Relaxed structures: WRu3

In WRu3, every Ru atom was replaced by Cu or Pt. Each began in the structure of WRu3, and the atoms and the lattice relaxed within its symmetry.

WRu3 (Pm-3m), relaxed in N12 (VASP):
{"group": "Pm-3m", "cell": {"a": 3.826}, "sites": [["Ru", "3c", 0, 0.5, 0.5], ["W", "1a", 0, 0, 0]]}

WRu3 (Pm-3m), relaxed in AM05 (VASP):
{"group": "Pm-3m", "cell": {"a": 3.81}, "sites": [["Ru", "3c", 0, 0.5, 0.5], ["W", "1a", 0, 0, 0]]}

WRu3 (Pm-3m), relaxed in SCAN (GPAW):
{"group": "Pm-3m", "cell": {"a": 3.818}, "sites": [["Ru", "3c", 0, 0.5, 0.5], ["W", "1a", 0, 0, 0]]}

WRu3 (Pm-3m), relaxed in HSE03 (our DFT code):
{"group": "Pm-3m", "cell": {"a": 3.815}, "sites": [["Ru", "3c", 0, 0.5, 0.5], ["W", "1a", 0, 0, 0]]}

WCu3 (Pm-3m), spin-polarized, relaxed in r2SCAN (our DFT code):
{"group": "Pm-3m", "cell": {"a": 3.719}, "sites": [["Cu", "3c", 0, 0.5, 0.5], ["W", "1a", 0, 0, 0]]}

WCu3 (Pm-3m), spin-polarized, relaxed in PBEsol (our DFT code):
{"group": "Pm-3m", "cell": {"a": 3.702}, "sites": [["Cu", "3c", 0, 0.5, 0.5], ["W", "1a", 0, 0, 0]]}

WCu3 (Pm-3m), spin-polarized, relaxed in N12 (VASP) (doubtful):
{"group": "Pm-3m", "cell": {"a": 3.724}, "sites": [["Cu", "3c", 0, 0.5, 0.5], ["W", "1a", 0, 0, 0]]}

WCu3 (Pm-3m), spin-polarized, relaxed in AM05 (VASP):
{"group": "Pm-3m", "cell": {"a": 3.701}, "sites": [["Cu", "3c", 0, 0.5, 0.5], ["W", "1a", 0, 0, 0]]}

WCu3 (Pm-3m), spin-polarized, relaxed in SCAN (GPAW):
{"group": "Pm-3m", "cell": {"a": 3.702}, "sites": [["Cu", "3c", 0, 0.5, 0.5], ["W", "1a", 0, 0, 0]]}

WCu3 (Pm-3m), spin-polarized, relaxed in HSE06 (our DFT code) (doubtful):
{"group": "Pm-3m", "cell": {"a": 3.756}, "sites": [["Cu", "3c", 0, 0.5, 0.5], ["W", "1a", 0, 0, 0]]}

WCu3 (Pm-3m), spin-polarized, relaxed in HSE03 (our DFT code) (doubtful):
{"group": "Pm-3m", "cell": {"a": 3.758}, "sites": [["Cu", "3c", 0, 0.5, 0.5], ["W", "1a", 0, 0, 0]]}

WPt3 (Pm-3m), relaxed in r2SCAN (our DFT code):
{"group": "Pm-3m", "cell": {"a": 3.942}, "sites": [["Pt", "3c", 0, 0.5, 0.5], ["W", "1a", 0, 0, 0]]}

WPt3 (Pm-3m), relaxed in PBEsol (our DFT code):
{"group": "Pm-3m", "cell": {"a": 3.923}, "sites": [["Pt", "3c", 0, 0.5, 0.5], ["W", "1a", 0, 0, 0]]}

WPt3 (Pm-3m), relaxed in N12 (VASP):
{"group": "Pm-3m", "cell": {"a": 3.93}, "sites": [["Pt", "3c", 0, 0.5, 0.5], ["W", "1a", 0, 0, 0]]}

WPt3 (Pm-3m), relaxed in AM05 (VASP):
{"group": "Pm-3m", "cell": {"a": 3.913}, "sites": [["Pt", "3c", 0, 0.5, 0.5], ["W", "1a", 0, 0, 0]]}

WPt3 (Pm-3m), relaxed in SCAN (GPAW):
{"group": "Pm-3m", "cell": {"a": 3.904}, "sites": [["Pt", "3c", 0, 0.5, 0.5], ["W", "1a", 0, 0, 0]]}

WPt3 (Pm-3m), relaxed in HSE06 (our DFT code):
{"group": "Pm-3m", "cell": {"a": 3.93}, "sites": [["Pt", "3c", 0, 0.5, 0.5], ["W", "1a", 0, 0, 0]]}

WPt3 (Pm-3m), relaxed in HSE03 (our DFT code):
{"group": "Pm-3m", "cell": {"a": 3.933}, "sites": [["Pt", "3c", 0, 0.5, 0.5], ["W", "1a", 0, 0, 0]]}

WCu3 (Pm-3m), held on the lattice of WRu3, spin-polarized, relaxed in r2SCAN (our DFT code):
{"group": "Pm-3m", "cell": {"a": 3.833}, "sites": [["Cu", "3c", 0, 0.5, 0.5], ["W", "1a", 0, 0, 0]]}

WCu3 (Pm-3m), held on the lattice of WRu3, spin-polarized, relaxed in PBEsol (our DFT code):
{"group": "Pm-3m", "cell": {"a": 3.817}, "sites": [["Cu", "3c", 0, 0.5, 0.5], ["W", "1a", 0, 0, 0]]}

WCu3 (Pm-3m), held on the lattice of WRu3, spin-polarized, relaxed in N12 (VASP) (doubtful):
{"group": "Pm-3m", "cell": {"a": 3.826}, "sites": [["Cu", "3c", 0, 0.5, 0.5], ["W", "1a", 0, 0, 0]]}

WCu3 (Pm-3m), held on the lattice of WRu3, spin-polarized, relaxed in AM05 (VASP):
{"group": "Pm-3m", "cell": {"a": 3.81}, "sites": [["Cu", "3c", 0, 0.5, 0.5], ["W", "1a", 0, 0, 0]]}

WCu3 (Pm-3m), held on the lattice of WRu3, spin-polarized, relaxed in SCAN (GPAW):
{"group": "Pm-3m", "cell": {"a": 3.818}, "sites": [["Cu", "3c", 0, 0.5, 0.5], ["W", "1a", 0, 0, 0]]}

WCu3 (Pm-3m), held on the lattice of WRu3, spin-polarized, relaxed in HSE06 (our DFT code):
{"group": "Pm-3m", "cell": {"a": 3.812}, "sites": [["Cu", "3c", 0, 0.5, 0.5], ["W", "1a", 0, 0, 0]]}

WCu3 (Pm-3m), held on the lattice of WRu3, spin-polarized, relaxed in HSE03 (our DFT code):
{"group": "Pm-3m", "cell": {"a": 3.815}, "sites": [["Cu", "3c", 0, 0.5, 0.5], ["W", "1a", 0, 0, 0]]}
